Relaxed structures: TiPt3

In TiPt3, one Ti atom in 12 (site 2 of 2) was replaced by Mg or Bi. All runs used one cell of 48 atoms, in which the atoms and the lattice relaxed.

TiPt3 (P63/mmc), relaxed in r2SCAN+SOC:
{"group": "P6_3/mmc", "cell": {"a": 5.548, "c": 9.027}, "sites": [["Pt", "6g", 0, 0.5, 0], ["Pt", "6h", 0.167, 0.334, 0.75], ["Ti", "2a", 0, 0, 0], ["Ti", "2c", "1/3", "2/3", 0.25]]}

Mg substituting for Ti (site 2 of 2) in TiPt3 (P63/mmc), 1 in 12, relaxed in r2SCAN:
{"group": "P-62m", "cell": {"a": 9.616, "c": 9.032}, "sites": [["Mg", "1a", 0, 0, 0], ["Pt", "3f", 0, 0.4998, 0], ["Pt", "3g", 0, 0.8336, 0.5], ["Pt", "6i", 0, 0.1694, 0.2536], ["Pt", "6j", 0.1676, 0.3368, 0], ["Pt", "6k", 0.1671, 0.6667, 0.5], ["Pt", "12l", 0.1665, 0.5008, 0.2502], ["Ti", "2c", "1/3", "2/3", 0], ["Ti", "3g", 0, 0.3314, 0.5], ["Ti", "6i", 0, 0.6677, 0.2488]]}

Mg substituting for Ti (site 2 of 2) in TiPt3 (P63/mmc), 1 in 12, relaxed in PBEsol:
{"group": "P-62m", "cell": {"a": 9.564, "c": 8.983}, "sites": [["Mg", "1b", 0, 0, 0.5], ["Pt", "3f", 0, 0.1663, 0], ["Pt", "3g", 0, 0.5003, 0.5], ["Pt", "6i", 0, 0.8306, 0.2463], ["Pt", "6j", 0.1672, 0.5005, 0], ["Pt", "6k", 0.1676, 0.8307, 0.5], ["Pt", "12l", 0.1665, 0.6658, 0.2498], ["Ti", "2d", "1/3", "2/3", 0.5], ["Ti", "3f", 0, 0.6683, 0], ["Ti", "6i", 0, 0.3323, 0.2511]]}

Mg substituting for Ti (site 2 of 2) in TiPt3 (P63/mmc), 1 in 12, relaxed in r2SCAN+SOC:
{"group": "P-62m", "cell": {"a": 9.609, "c": 9.024}, "sites": [["Mg", "1b", 0, 0, 0.5], ["Pt", "3f", 0, 0.1662, 0], ["Pt", "3g", 0, 0.5003, 0.5], ["Pt", "6i", 0, 0.8308, 0.2465], ["Pt", "6j", 0.1673, 0.5006, 0], ["Pt", "6k", 0.1674, 0.8308, 0.5], ["Pt", "12l", 0.1666, 0.6658, 0.2498], ["Ti", "2d", "1/3", "2/3", 0.5], ["Ti", "3f", 0, 0.6684, 0], ["Ti", "6i", 0, 0.3323, 0.2512]]}

Mg substituting for Ti (site 2 of 2) in TiPt3 (P63/mmc), 1 in 12, relaxed in HSE06:
{"group": "P-62m", "cell": {"a": 9.589, "c": 9.0}, "sites": [["Mg", "1a", 0, 0, 0], ["Pt", "3f", 0, 0.4997, 0], ["Pt", "3g", 0, 0.8337, 0.5], ["Pt", "6i", 0, 0.1696, 0.2539], ["Pt", "6j", 0.1677, 0.3371, 0], ["Pt", "6k", 0.1673, 0.6669, 0.5], ["Pt", "12l", 0.1665, 0.501, 0.2502], ["Ti", "2c", "1/3", "2/3", 0], ["Ti", "3g", 0, 0.331, 0.5], ["Ti", "6i", 0, 0.6677, 0.2488]]}

Bi substituting for Ti (site 2 of 2) in TiPt3 (P63/mmc), 1 in 12, relaxed in r2SCAN:
{"group": "P-62m", "cell": {"a": 9.654, "c": 9.093}, "sites": [["Bi", "1b", 0, 0, 0.5], ["Pt", "3f", 0, 0.1672, 0], ["Pt", "3g", 0, 0.5002, 0.5], ["Pt", "6i", 0, 0.8263, 0.2403], ["Pt", "6j", 0.1669, 0.4997, 0], ["Pt", "6k", 0.1715, 0.8284, 0.5], ["Pt", "12l", 0.1666, 0.6646, 0.2491], ["Ti", "2d", "1/3", "2/3", 0.5], ["Ti", "3f", 0, 0.6655, 0], ["Ti", "6i", 0, 0.3356, 0.248]]}

Bi substituting for Ti (site 2 of 2) in TiPt3 (P63/mmc), 1 in 12, relaxed in PBEsol:
{"group": "P-62m", "cell": {"a": 9.6, "c": 9.043}, "sites": [["Bi", "1a", 0, 0, 0], ["Pt", "3f", 0, 0.4997, 0], ["Pt", "3g", 0, 0.8329, 0.5], ["Pt", "6i", 0, 0.1735, 0.2595], ["Pt", "6j", 0.1712, 0.343, 0], ["Pt", "6k", 0.1671, 0.6673, 0.5], ["Pt", "12l", 0.1665, 0.502, 0.251], ["Ti", "2c", "1/3", "2/3", 0], ["Ti", "3g", 0, 0.3348, 0.5], ["Ti", "6i", 0, 0.665, 0.2515]]}

Bi substituting for Ti (site 2 of 2) in TiPt3 (P63/mmc), 1 in 12, relaxed in r2SCAN+SOC:
{"group": "P-62m", "cell": {"a": 9.651, "c": 9.079}, "sites": [["Bi", "1b", 0, 0, 0.5], ["Pt", "3f", 0, 0.167, 0], ["Pt", "3g", 0, 0.5005, 0.5], ["Pt", "6i", 0, 0.8263, 0.2402], ["Pt", "6j", 0.1672, 0.5001, 0], ["Pt", "6k", 0.1714, 0.8282, 0.5], ["Pt", "12l", 0.1666, 0.6647, 0.2492], ["Ti", "2d", "1/3", "2/3", 0.5], ["Ti", "3f", 0, 0.6657, 0], ["Ti", "6i", 0, 0.3356, 0.248]]}

Bi substituting for Ti (site 2 of 2) in TiPt3 (P63/mmc), 1 in 12, relaxed in HSE06:
{"group": "P-62m", "cell": {"a": 9.628, "c": 9.053}, "sites": [["Bi", "1b", 0, 0, 0.5], ["Pt", "3f", 0, 0.167, 0], ["Pt", "3g", 0, 0.4998, 0.5], ["Pt", "6i", 0, 0.8268, 0.241], ["Pt", "6j", 0.1668, 0.4996, 0], ["Pt", "6k", 0.171, 0.8284, 0.5], ["Pt", "12l", 0.1665, 0.6645, 0.2493], ["Ti", "2d", "1/3", "2/3", 0.5], ["Ti", "3f", 0, 0.6664, 0], ["Ti", "6i", 0, 0.3364, 0.2474]]}
